Relaxed structures: SnS2

The amount of As in SnS2 was varied, by putting it in place of one S atom (site 1 of 2) in cells of 24 and 6 atoms. In each cell the atoms and the lattice relaxed.

As substituting for S (site 1 of 2) in SnS2 (P63mc), 6.25% As, spin-polarized, relaxed in PBE+D3(BJ) (GPAW):
{"group": "P3m1", "cell": {"a": 7.317, "c": 11.702}, "sites": [["As", "1a", 0, 0, 0.7736], ["S", "1b", "1/3", "2/3", 0.2511], ["S", "1c", "2/3", "1/3", 0.4997], ["S", "1c", "2/3", "1/3", 0.9984], ["S", "3d", 0.0008, 0.5004, 0.751], ["S", "3d", 0.1667, 0.3334, 0.9982], ["S", "3d", 0.169, 0.3379, 0.4938], ["S", "3d", 0.3334, 0.1667, 0.2515], ["Sn", "1a", 0, 0, 0.1256], ["Sn", "1b", "1/3", "2/3", 0.6245], ["Sn", "3d", 0.3291, 0.1646, 0.6226], ["Sn", "3d", 0.5002, 0.0003, 0.1253]]}

As substituting for S (site 1 of 2) in SnS2 (P63mc), 25% As, relaxed in PBE+D3(BJ) (GPAW):
6
Lattice="3.6133 0 0 -1.8067 3.1292 0 0 0 12.1284" pbc="T T T"
S 0 0 0.044
Sn 1.807 1.043 1.555
S 0 2.086 3.047
S 0 0 5.907
Sn 0 2.086 7.431
As 1.807 1.043 9.305
